Relaxed structures from a DFT study of Zn on Si's site in HfSiO4 (I41/amd)

They can include metastable forms and reference structures, such as a clean host or a free molecule. Learned potentials proposed many of the starting structures, and made any amorphous part.

A periodic cell (Hf16O64Si15Zn, charge -2), relaxed in r2SCAN:
96
Lattice="6.5812 -6.5812 5.9708 6.5812 6.5812 5.9708 -6.5812 -6.5812 5.9708" pbc="T T T"
O -1.221 -1.623 2.658
O 1.222 -1.622 2.658
Si 0.001 -1.635 3.722
Hf 3.251 1.645 3.794
O 3.313 -0.437 4.149
O 3.291 -2.861 4.153
O 0.001 -2.868 4.791
O -0.001 -0.458 4.841
Hf 0.001 -4.937 5.225
Si 3.293 -1.644 5.225
O -4.48 -4.938 5.61
O 4.48 -4.936 5.61
O -2.069 -4.936 5.657
O 2.069 -4.936 5.658
O 4.527 1.645 5.667
O 2.089 1.646 5.764
O 2.076 -1.646 6.296
O 4.5 -1.625 6.301
Si -3.302 -4.937 6.727
Si 3.302 -4.937 6.728
Hf 6.581 -1.683 6.655
Hf 0.001 -1.645 6.702
Hf 6.581 4.978 6.657
Si 3.331 1.645 6.768
O 6.579 -6.247 6.891
O 6.582 -3.62 6.887
O 0 -6.148 7.114
O 0 -3.725 7.115
O 6.582 0.429 7.144
O 6.582 2.862 7.144
O -3.312 -6.159 7.792
O 3.313 -6.159 7.792
O -3.316 -3.716 7.792
O 3.315 -3.715 7.792
O 3.341 0.42 7.833
O 3.341 2.869 7.835
Hf -3.303 -8.214 8.21
Hf 3.304 -8.214 8.209
Si 0.001 -4.937 8.207
Zn 6.583 -4.926 8.21
Hf 3.305 -1.659 8.21
Si 6.581 1.646 8.213
O -1.223 -8.176 8.586
O 1.224 -8.176 8.586
O -1.224 -1.696 8.586
O 1.225 -1.696 8.586
O 5.36 -1.669 8.628
O 7.803 -1.669 8.628
O -1.217 -4.936 9.276
O 1.217 -4.936 9.276
O 5.37 1.644 9.306
O 7.793 1.644 9.306
O 5.269 -4.941 9.531
O 7.895 -4.945 9.531
Si 0 -8.187 9.652
Si 0.001 -1.686 9.652
Si 6.582 -1.657 9.693
Hf 3.289 1.645 9.719
Hf 9.874 1.645 9.72
Hf 3.331 -4.936 9.764
O 3.291 -9.442 10.124
O 3.272 -7.018 10.12
O 3.271 -2.854 10.12
O 9.891 -2.855 10.119
O 3.292 -0.431 10.124
O 9.872 -0.431 10.124
O 0 -9.428 10.656
O 0.001 -0.444 10.657
O 0 -6.991 10.754
O 0 -2.882 10.752
O 6.582 -2.837 10.808
O 6.581 -0.425 10.764
Hf -0.001 -11.518 11.207
Si 3.29 -8.226 11.195
Hf 0 -4.935 11.195
Hf 6.582 -4.938 11.184
Si 3.29 -1.647 11.196
Si 9.874 -1.647 11.195
O 2.055 -4.936 11.638
O 4.492 -4.936 11.734
O 2.082 -8.206 12.271
O 4.505 -8.228 12.268
O 2.083 -1.665 12.272
O 11.081 -1.666 12.271
O 4.506 -1.647 12.267
O 8.657 -1.646 12.267
Si 3.25 -4.936 12.739
Hf 6.582 -1.648 12.671
O 6.582 -6.172 13.126
O 6.582 -3.701 13.126
O 3.24 -6.161 13.805
O 3.241 -3.713 13.805
Hf 3.277 -8.241 14.182
Si 6.582 -4.936 14.181
O 5.346 -4.937 15.235
O 7.817 -4.936 15.236

A periodic cell (Hf16O64Si15Zn, atomic moments summing to 1.8 μB), relaxed in r2SCAN:
96
Lattice="6.5812 -6.5812 5.9708 6.5812 6.5812 5.9708 -6.5812 -6.5812 5.9708" pbc="T T T"
O -1.213 -1.62 2.645
O 1.215 -1.619 2.646
Si 0 -1.632 3.727
Hf 3.314 1.645 3.758
O 3.288 -2.859 4.145
O 3.301 -0.426 4.151
O 0 -2.861 4.797
O -0.002 -0.435 4.828
Hf 0 -4.937 5.225
Si 3.292 -1.645 5.224
O -4.503 -4.935 5.623
O 4.503 -4.936 5.623
O 4.523 1.645 5.647
O -2.076 -4.936 5.652
O 2.077 -4.937 5.652
O 2.081 1.646 5.719
O 2.078 -1.648 6.304
O 4.511 -1.637 6.298
Si -3.305 -4.937 6.723
Si 3.305 -4.936 6.723
Hf 0 -1.653 6.709
Hf 6.581 -1.622 6.691
Si 3.324 1.645 6.747
Hf 6.581 4.915 6.693
O 6.583 -6.2 6.918
O 6.578 -3.67 6.919
O 0 -6.151 7.116
O 0 -3.723 7.116
O 6.582 0.435 7.14
O 6.583 2.857 7.141
O -3.314 -6.151 7.804
O 3.316 -6.15 7.805
O -3.319 -3.723 7.805
O 3.317 -3.722 7.804
O 3.33 0.422 7.816
O 3.332 2.868 7.817
Hf -3.295 -8.222 8.21
Hf 3.297 -8.221 8.209
Si 0.001 -4.937 8.197
Zn 6.582 -4.933 8.21
Hf 3.297 -1.651 8.21
Si 6.581 1.646 8.223
O -1.222 -8.187 8.604
O 1.223 -8.186 8.604
O -1.222 -1.686 8.604
O 1.223 -1.686 8.604
O 5.367 -1.671 8.616
O 7.795 -1.671 8.615
O -1.211 -4.936 9.279
O 1.212 -4.936 9.28
O 5.367 1.645 9.304
O 7.796 1.644 9.304
O 5.318 -4.938 9.501
O 7.847 -4.949 9.501
Si 0.001 -8.194 9.673
Hf 3.27 -4.936 9.727
Si 0 -1.678 9.673
Si 6.581 -1.66 9.697
Hf 3.297 1.645 9.71
Hf 9.866 1.644 9.712
O 3.294 -9.44 10.116
O 3.283 -7.007 10.122
O 3.283 -2.865 10.121
O 9.879 -2.866 10.121
O 3.293 -0.432 10.117
O 9.87 -0.433 10.116
O 0.001 -9.436 10.701
O 0 -0.436 10.701
O 0.001 -6.994 10.774
O 0.001 -2.877 10.774
O 6.583 -2.86 10.795
O 6.581 -0.432 10.769
Hf -0.001 -11.517 11.139
Si 3.29 -8.226 11.196
Hf -0.001 -4.935 11.195
Si 3.29 -1.647 11.196
Si 9.873 -1.647 11.195
Hf 6.582 -4.938 11.252
O 2.059 -4.936 11.617
O 4.5 -4.937 11.69
O 2.071 -8.219 12.269
O 4.504 -8.23 12.276
O 2.071 -1.654 12.27
O 11.092 -1.654 12.269
O 4.505 -1.645 12.274
O 8.659 -1.643 12.275
Si 3.258 -4.936 12.718
Hf 6.582 -1.64 12.679
O 6.582 -6.168 13.125
O 6.582 -3.705 13.124
O 3.25 -6.159 13.786
O 3.25 -3.715 13.787
Hf 3.285 -8.233 14.182
Si 6.582 -4.936 14.181
O 5.349 -4.936 15.237
O 7.814 -4.936 15.237

A periodic cell (Hf16O64Si15Zn, charge -1, atomic moments summing to 0.9 μB), relaxed in r2SCAN:
96
Lattice="6.5812 -6.5812 5.9708 6.5812 6.5812 5.9708 -6.5812 -6.5812 5.9708" pbc="T T T"
O -1.208 -1.613 2.644
O 1.224 -1.628 2.66
Si 0.001 -1.633 3.728
Hf 3.277 1.634 3.768
O 3.317 -0.438 4.147
O 3.294 -2.865 4.153
O -0.001 -2.866 4.795
O -0.024 -0.448 4.838
Hf 0 -4.936 5.224
Si 3.291 -1.646 5.225
O 4.489 -4.96 5.611
O -4.489 -4.912 5.612
O -2.07 -4.935 5.655
O 2.071 -4.939 5.654
O 4.523 1.644 5.654
O 2.086 1.659 5.731
O 2.071 -1.644 6.297
O 4.499 -1.621 6.303
Si -3.303 -4.937 6.722
Si 3.304 -4.936 6.721
Hf 6.572 -1.658 6.681
Hf -0.007 -1.646 6.702
Hf 6.593 4.948 6.681
Si 3.324 1.65 6.753
O 6.667 -6.223 6.908
O 6.497 -3.649 6.909
O 0.003 -6.149 7.118
O -0.002 -3.723 7.118
O 6.575 0.43 7.14
O 6.587 2.86 7.141
O -3.307 -6.16 7.79
O 3.324 -6.145 7.805
O -3.323 -3.728 7.806
O 3.308 -3.715 7.791
O 3.327 0.429 7.823
O 3.338 2.871 7.823
Hf -3.295 -8.224 8.21
Hf 3.306 -8.213 8.212
Si 0 -4.936 8.204
Zn 6.581 -4.937 8.21
Hf 3.295 -1.65 8.21
Si 6.582 1.645 8.217
O -1.216 -8.191 8.596
O 1.227 -8.179 8.597
O -1.227 -1.694 8.597
O 1.216 -1.682 8.596
O 5.358 -1.662 8.63
O 7.791 -1.678 8.616
O -1.215 -4.943 9.28
O 1.215 -4.931 9.279
O 5.368 1.647 9.301
O 7.795 1.642 9.303
O 7.867 -5.023 9.513
O 5.295 -4.849 9.513
Si 0.006 -8.194 9.666
Hf 3.303 -4.926 9.742
Si -0.005 -1.679 9.666
Si 6.581 -1.658 9.699
Hf 9.871 1.639 9.715
Hf 3.291 1.652 9.719
O 3.298 -9.433 10.114
O 3.284 -7.005 10.123
O 3.266 -2.853 10.117
O 9.879 -2.867 10.122
O 3.289 -0.426 10.123
O 9.866 -0.441 10.114
O 0.013 -9.432 10.688
O -0.013 -0.441 10.688
O -0.001 -6.996 10.765
O 0.001 -2.877 10.765
O 6.607 -2.843 10.809
O 6.583 -0.425 10.766
Hf 0.002 -11.518 11.179
Si 3.286 -8.222 11.195
Hf 0.002 -4.937 11.196
Hf 6.581 -4.937 11.214
Si 9.877 -1.651 11.196
Si 3.292 -1.645 11.195
O 2.059 -4.935 11.626
O 4.496 -4.95 11.703
O 2.069 -8.221 12.267
O 4.497 -8.234 12.277
O 2.084 -1.671 12.273
O 11.094 -1.653 12.268
O 4.511 -1.648 12.267
O 8.667 -1.639 12.278
Si 3.258 -4.942 12.725
Hf 6.588 -1.645 12.673
O 6.581 -6.166 13.122
O 6.583 -3.706 13.122
O 3.243 -6.164 13.794
O 3.255 -3.72 13.794
Hf 3.276 -8.241 14.178
Si 6.581 -4.936 14.181
O 5.352 -4.937 15.241
O 7.811 -4.936 15.24

A periodic cell (Hf42O168Si41Zn, charge -2), relaxed in r2SCAN:
252
Lattice="-13.1625 0 5.9708 -6.5812 -13.1625 0 3.2906 3.2906 14.927" pbc="T T T"
O -4.492 -8.197 0.318
Si -3.289 -4.936 0.746
O -6.58 -12.83 0.922
O -6.579 -10.205 0.92
O -9.864 -12.742 1.827
O -3.287 -6.151 1.826
O -3.293 -3.719 1.825
Zn -6.587 -11.516 2.237
Si -6.579 -4.934 2.234
Hf -3.274 -1.632 2.238
O -7.803 -8.235 2.651
O -5.358 -8.233 2.651
O -5.359 -1.645 2.65
O -1.222 -1.638 2.65
O -11.966 -11.518 3.331
O -7.795 -4.931 3.317
O -5.364 -4.93 3.316
O -7.897 -11.516 3.555
Si -6.58 -8.232 3.719
Hf -9.869 -4.942 3.727
Hf -3.29 -4.935 3.723
Si -6.572 -1.645 3.732
Hf -9.832 -11.518 3.802
O -9.859 -2.869 4.133
O -9.9 -9.428 4.162
O -9.867 -7.001 4.155
O -3.293 -6.997 4.155
O -3.287 -2.873 4.153
O -3.318 -0.445 4.16
O -13.164 -9.442 4.815
O -6.581 -9.407 4.843
O -13.157 -7.012 4.812
O -6.581 -6.999 4.793
O -6.574 -2.864 4.808
O -0.001 -0.463 4.842
O -6.581 -0.433 4.816
Hf -13.165 -11.518 5.222
Hf -6.586 -11.516 5.2
Si -9.879 -8.217 5.235
Hf -13.161 -4.938 5.236
Hf -6.582 -4.94 5.217
Si -9.861 -1.653 5.215
Si -3.297 -1.657 5.231
O -17.636 -11.517 5.606
O -11.084 -4.938 5.636
O -8.654 -4.931 5.638
O -4.509 -4.935 5.637
O -2.071 -4.935 5.638
O -15.228 -11.516 5.655
O -11.119 -11.515 5.68
O -8.677 -11.515 5.763
O -15.228 -8.228 6.297
O -11.093 -8.215 6.318
O -8.666 -8.22 6.319
O -4.498 -8.219 6.319
O -11.073 -1.675 6.288
O -4.512 -1.657 6.315
O -2.084 -1.652 6.316
O -8.646 -1.645 6.295
Si -16.459 -11.516 6.729
Hf -13.167 -8.233 6.723
Hf -6.583 -8.236 6.708
Si -9.871 -4.93 6.718
Si -3.29 -4.935 6.711
Hf -13.161 -1.601 6.651
Hf -6.586 -1.643 6.72
Si -9.915 -11.513 6.77
O -13.164 -10.299 7.142
O -13.163 -6.167 7.137
O -6.588 -6.154 7.121
O -13.162 -3.74 7.12
O -6.587 -3.72 7.126
O -6.583 0.425 7.141
O -6.589 -10.283 7.154
O -0.006 0.413 7.153
O -16.464 -10.293 7.798
O -9.921 -10.292 7.845
O -9.874 -6.146 7.799
O -3.288 -6.149 7.793
O -9.868 -3.717 7.8
O -3.294 -3.72 7.792
O -9.882 0.423 7.797
O -3.341 0.427 7.842
Si -13.169 -11.518 8.22
Si -6.587 -11.516 8.204
Hf -16.467 -8.239 8.21
Hf -9.876 -8.221 8.222
Hf -3.289 -8.225 8.222
Si -13.163 -4.939 8.205
Si -6.588 -4.939 8.199
Hf -9.887 -1.628 8.208
Hf -3.295 -1.641 8.217
O -14.382 -8.224 8.625
O -11.948 -8.223 8.636
O -7.803 -8.22 8.629
O -5.363 -8.221 8.628
O -7.802 -1.65 8.62
O -11.939 -1.638 8.621
O -5.37 -1.649 8.628
O -1.22 -1.649 8.624
O -14.369 -11.517 9.305
O -11.949 -11.516 9.302
O -14.378 -4.943 9.289
O -11.947 -4.944 9.289
O -7.8 -4.938 9.284
O -5.369 -4.939 9.271
O -1.221 1.645 9.293
O 1.218 1.647 9.278
O -18.436 -11.517 9.525
Hf -9.881 -11.513 9.722
Si -13.17 -8.224 9.707
Si -6.583 -8.225 9.702
Hf -9.875 -4.93 9.699
Hf -3.29 -4.927 9.682
Si -13.162 -1.639 9.689
Si -6.59 -1.646 9.701
Si 0.001 -1.647 9.695
Hf -16.502 -11.515 9.768
O -16.428 -9.427 10.132
O -9.866 -9.436 10.136
O -9.871 -7.004 10.122
O -3.289 -7.003 10.112
O -9.875 -2.872 10.125
O -3.291 -2.849 10.103
O -9.845 -0.443 10.13
O -3.287 -0.424 10.13
O -13.162 -9.436 10.791
O -6.585 -9.445 10.776
O -13.168 -7.007 10.785
O -6.585 -7.005 10.776
O -13.162 -2.872 10.762
O -6.592 -2.864 10.777
O -6.582 -0.434 10.786
O -0.002 -0.431 10.775
Hf -13.169 -11.516 11.185
Si -16.448 -8.214 11.204
Si -9.867 -8.216 11.207
Si -3.291 -8.22 11.201
Hf -13.162 -4.93 11.189
Hf -6.584 -4.936 11.185
Si -9.866 -1.654 11.203
Si -3.289 -1.644 11.198
Hf -0.001 1.644 11.182
O -15.209 -11.517 11.649
O -11.089 -4.939 11.608
O -8.658 -4.937 11.606
O -4.511 -4.883 11.559
O -2.069 -4.883 11.559
O -4.507 1.648 11.615
O -2.075 1.646 11.614
O 2.072 1.592 11.567
O -17.654 -11.517 11.732
O -15.232 -8.214 12.287
O -11.087 -8.217 12.28
O -8.653 -8.217 12.286
O -4.524 -8.22 12.25
O -11.078 -1.651 12.287
O -8.65 -1.655 12.285
O -4.509 -1.645 12.271
O -2.069 -1.646 12.271
Si -3.289 -4.894 12.634
Hf -13.16 -8.224 12.692
Hf -6.57 -8.226 12.698
Si -9.872 -4.939 12.687
Hf -13.162 -1.634 12.676
Hf -6.578 -1.646 12.688
Hf 0.002 -1.646 12.682
Si -9.833 1.645 12.736
Si -3.29 1.646 12.693
O -13.146 -10.296 13.106
O -6.584 -10.31 13.087
O -13.152 -6.151 13.099
O -6.585 -6.143 13.087
O -13.155 -3.717 13.091
O -6.59 -3.716 13.09
O -6.568 0.426 13.104
O -0.007 0.424 13.088
O -3.29 -6.132 13.64
O -3.289 -3.69 13.726
O -16.401 -10.296 13.808
O -9.872 -10.297 13.768
O -9.874 -6.155 13.768
O -9.87 -3.726 13.767
O -9.82 0.422 13.807
O -3.289 0.428 13.768
Hf -9.866 -8.226 14.19
Hf -3.29 -8.226 14.202
Si -13.154 -4.931 14.171
Si -6.589 -4.931 14.173
Hf -9.868 -1.654 14.188
Hf -3.288 -1.649 14.191
Si -6.565 1.645 14.178
Si -0.006 1.639 14.171
O -14.375 -8.22 14.597
O -11.944 -8.224 14.595
O -7.808 -8.227 14.614
O -5.399 -8.227 14.563
O -11.941 -1.65 14.595
O -7.793 -1.658 14.597
O -5.364 -1.647 14.59
O -1.212 -1.639 14.589
O -14.374 -4.933 15.241
O -5.379 -4.91 15.245
O -1.224 1.649 15.249
O 1.204 1.617 15.244
O -11.941 -4.932 15.256
O -7.807 -4.942 15.251
O -7.777 1.645 15.259
O -5.351 1.644 15.259
Hf -3.289 -4.981 15.605
Si -13.159 -8.225 15.677
Si -6.575 -8.228 15.687
Hf -9.866 -4.943 15.677
Si -6.576 -1.656 15.674
Hf -9.861 1.636 15.673
Hf -3.281 1.648 15.679
O -16.453 -9.443 16.096
O -9.88 -9.442 16.091
O -9.881 -7.012 16.09
O -9.869 -2.874 16.087
O -3.288 -2.842 16.074
O -9.871 -0.45 16.087
O -3.289 -0.416 16.092
O -13.159 -9.447 16.747
O -13.16 -7.003 16.746
O -13.157 -2.862 16.745
O -6.572 -0.435 16.747
O -6.574 -7.005 16.755
O -6.58 -2.867 16.756
Si -9.878 -8.227 17.177
Hf -6.565 -4.954 17.168
Hf -13.157 -4.935 17.157
Si -9.869 -1.661 17.169
Hf -6.571 1.642 17.157
O -8.647 1.59 17.539
O -11.082 -4.936 17.579
O -8.652 -4.936 17.578
O -4.499 1.646 17.58
O -15.22 -8.221 18.221
O -11.104 -8.227 18.246
O -11.089 -1.661 18.242
O -8.65 -1.66 18.243
Si -9.87 1.602 18.611
Hf -13.172 -8.227 18.67
Si -9.865 -4.937 18.66
O -13.158 -6.141 19.058
O -13.152 -3.715 19.06
O -6.577 2.85 19.058
O -9.87 2.843 19.613
O -9.871 0.396 19.699
Si -13.152 -4.93 20.143
O -11.947 -1.652 20.56

A periodic cell (Hf42O168Si41Zn, atomic moments summing to 1.8 μB), relaxed in r2SCAN:
252
Lattice="-13.1625 0 5.9708 -6.5812 -13.1625 0 3.2906 3.2906 14.927" pbc="T T T"
O -4.505 -8.214 0.323
Si -3.289 -4.936 0.746
O -6.582 -12.792 0.939
O -6.584 -10.241 0.938
O -9.854 -12.732 1.836
O -3.293 -6.153 1.825
O -3.287 -3.719 1.826
Zn -6.585 -11.513 2.237
Si -6.58 -4.92 2.24
Hf -3.286 -1.643 2.24
O -7.795 -8.245 2.641
O -5.367 -8.245 2.641
O -1.213 -1.627 2.644
O -5.36 -1.639 2.655
O -11.969 -11.517 3.323
O -7.796 -4.93 3.318
O -5.364 -4.928 3.318
O -7.858 -11.519 3.538
Si -6.581 -8.239 3.725
Hf -9.87 -4.938 3.731
Hf -3.29 -4.935 3.729
Si -6.578 -1.644 3.734
Hf -9.91 -11.518 3.763
O -9.866 -7.012 4.145
O -3.297 -7.009 4.143
O -9.865 -2.865 4.141
O -3.283 -2.861 4.144
O -9.884 -9.442 4.156
O -3.303 -0.431 4.155
O -13.167 -9.45 4.813
O -6.581 -9.437 4.828
O -13.162 -7.021 4.812
O -6.582 -7.012 4.798
O -6.579 -2.862 4.811
O -6.584 -0.429 4.815
O -0.001 -0.438 4.831
Hf -13.183 -11.521 5.231
Si -9.874 -8.223 5.231
Hf -13.162 -4.956 5.224
Hf -6.582 -4.938 5.22
Si -9.867 -1.648 5.219
Si -3.292 -1.649 5.23
Hf -6.583 -11.519 5.281
O -17.668 -11.516 5.619
O -11.089 -4.941 5.636
O -8.657 -4.936 5.637
O -4.507 -4.933 5.633
O -2.074 -4.933 5.633
O -15.247 -11.517 5.651
O -11.11 -11.516 5.655
O -8.671 -11.516 5.715
O -15.238 -8.235 6.304
O -11.091 -8.224 6.309
O -8.66 -8.226 6.312
O -4.505 -8.226 6.308
O -11.086 -1.659 6.294
O -8.655 -1.64 6.304
O -4.509 -1.648 6.308
O -2.077 -1.644 6.311
Si -16.473 -11.517 6.723
Hf -13.163 -8.236 6.72
Hf -6.583 -8.223 6.719
Si -9.873 -4.935 6.717
Si -3.291 -4.933 6.711
Hf -13.161 -1.682 6.691
Hf -6.582 -1.647 6.719
Si -9.906 -11.514 6.75
O -13.163 -10.305 7.135
O -13.164 -6.168 7.131
O -6.585 -6.152 7.122
O -13.162 -3.743 7.129
O -6.586 -3.72 7.125
O -6.582 0.427 7.135
O -6.583 -10.294 7.158
O -0.001 0.423 7.159
O -16.477 -10.303 7.807
O -9.905 -10.296 7.825
O -9.874 -6.149 7.798
O -3.289 -6.148 7.789
O -9.875 -3.718 7.796
O -3.292 -3.717 7.791
O -9.894 0.431 7.806
O -3.324 0.429 7.823
Si -13.153 -11.52 8.214
Hf -16.457 -8.229 8.209
Hf -9.875 -8.222 8.218
Hf -3.289 -8.223 8.206
Si -13.163 -4.954 8.211
Si -6.586 -4.937 8.203
Hf -9.875 -1.643 8.21
Hf -3.293 -1.643 8.215
Si 0 1.646 8.227
O -14.382 -8.232 8.625
O -11.949 -8.226 8.627
O -7.8 -8.223 8.625
O -5.364 -8.222 8.624
O -11.947 -1.627 8.614
O -7.8 -1.644 8.622
O -5.369 -1.647 8.624
O -1.217 -1.647 8.625
O -14.364 -11.518 9.294
O -11.943 -11.517 9.299
O -14.379 -4.946 9.289
O -11.947 -4.945 9.29
O -7.8 -4.935 9.284
O -5.368 -4.936 9.278
O -1.218 1.645 9.302
O 1.222 1.645 9.295
O -18.473 -11.525 9.508
Hf -16.422 -11.518 9.733
Hf -9.873 -11.513 9.718
Si -13.166 -8.228 9.705
Si -6.582 -8.225 9.702
Hf -9.873 -4.934 9.701
Hf -3.291 -4.925 9.684
Si -13.162 -1.634 9.698
Si -6.585 -1.643 9.702
Si 0.002 -1.646 9.701
O -16.443 -9.441 10.125
O -9.87 -9.437 10.127
O -9.872 -7.006 10.119
O -3.291 -7.002 10.102
O -9.878 -2.862 10.115
O -3.291 -2.851 10.109
O -9.859 -0.432 10.126
O -3.289 -0.423 10.123
O -13.161 -9.443 10.786
O -6.584 -9.443 10.78
O -13.165 -7.01 10.782
O -6.585 -7.007 10.779
O -13.162 -2.861 10.769
O -6.586 -2.859 10.78
O -6.58 -0.428 10.784
O 0 -0.431 10.782
Si -16.453 -8.222 11.198
Si -9.871 -8.22 11.201
Si -3.293 -8.222 11.175
Hf -13.162 -4.934 11.192
Hf -6.583 -4.933 11.187
Si -9.87 -1.65 11.201
Si -3.289 -1.642 11.196
Hf -6.568 1.646 11.199
Hf 0.003 1.644 11.197
O -15.218 -11.519 11.623
O -11.088 -4.935 11.608
O -8.657 -4.934 11.605
O -4.509 -4.899 11.578
O -2.071 -4.899 11.579
O -2.07 1.65 11.614
O 2.077 1.61 11.589
O -4.5 1.65 11.615
O -17.657 -11.518 11.685
O -4.516 -8.222 12.245
O -15.235 -8.222 12.276
O -11.087 -8.221 12.279
O -8.656 -8.221 12.282
O -11.084 -1.647 12.281
O -8.653 -1.65 12.279
O -4.506 -1.639 12.275
O -2.072 -1.641 12.274
Hf -13.161 -8.225 12.689
Hf -6.585 -8.224 12.685
Si -9.871 -4.936 12.686
Si -3.29 -4.901 12.652
Hf -13.162 -1.649 12.691
Hf -6.58 -1.646 12.688
Hf 0.002 -1.647 12.686
Si -9.84 1.643 12.718
Si -3.284 1.654 12.693
O -13.151 -10.299 13.103
O -6.578 -10.302 13.097
O -13.158 -6.151 13.096
O -6.581 -6.148 13.093
O -13.159 -3.72 13.093
O -6.583 -3.718 13.096
O -6.569 0.429 13.102
O -0.001 0.427 13.099
O -3.29 -6.136 13.685
O -16.418 -10.3 13.788
O -9.868 -10.294 13.772
O -9.87 -6.152 13.767
O -9.868 -3.723 13.768
O -3.289 -3.699 13.75
O -9.836 0.424 13.79
O -3.286 0.438 13.771
Hf -3.294 -8.223 14.121
Hf -9.869 -8.222 14.185
Si -13.158 -4.934 14.175
Si -6.584 -4.934 14.175
Hf -9.867 -1.652 14.186
Hf -3.288 -1.628 14.179
Si -6.57 1.646 14.181
Si 0 1.644 14.177
O -14.376 -8.223 14.591
O -11.944 -8.224 14.594
O -7.796 -8.225 14.607
O -5.374 -8.225 14.576
O -7.792 -1.652 14.595
O -11.942 -1.65 14.596
O -5.36 -1.644 14.593
O -1.215 -1.641 14.592
O -14.376 -4.934 15.249
O -5.366 -4.924 15.249
O -11.944 -4.935 15.256
O -7.796 -4.943 15.26
O -7.783 1.644 15.261
O -5.355 1.646 15.261
O 1.217 1.632 15.252
O -1.213 1.653 15.261
Hf -3.29 -4.899 15.639
Si -13.162 -8.226 15.672
Si -6.57 -8.226 15.679
Hf -9.87 -4.939 15.672
Si -6.576 -1.65 15.673
Hf -9.86 1.636 15.674
Hf -3.285 1.654 15.678
O -16.452 -9.445 16.08
O -9.879 -9.439 16.09
O -9.88 -7.01 16.088
O -9.868 -2.871 16.087
O -3.289 -2.84 16.084
O -9.869 -0.443 16.088
O -3.287 -0.414 16.088
O -13.161 -9.444 16.749
O -13.162 -7.008 16.748
O -6.564 -7.013 16.764
O -13.159 -2.861 16.752
O -6.575 -2.866 16.754
O -6.575 -0.433 16.752
Si -9.889 -8.224 17.168
Hf -13.16 -4.934 17.158
Hf -6.577 -4.94 17.166
Si -9.87 -1.657 17.168
Hf -6.572 1.642 17.161
O -11.085 -4.939 17.577
O -8.653 -4.944 17.58
O -8.648 1.61 17.558
O -4.501 1.647 17.58
O -15.233 -8.223 18.215
O -11.103 -8.226 18.25
O -11.086 -1.657 18.246
O -8.653 -1.659 18.246
Si -9.867 1.611 18.631
Hf -13.169 -8.226 18.655
Si -9.871 -4.946 18.657
O -13.164 -6.15 19.064
O -13.158 -3.719 19.067
O -6.582 2.858 19.065
O -9.868 0.408 19.726
O -9.87 2.849 19.663
Si -13.159 -4.935 20.145
O -11.945 -1.65 20.564
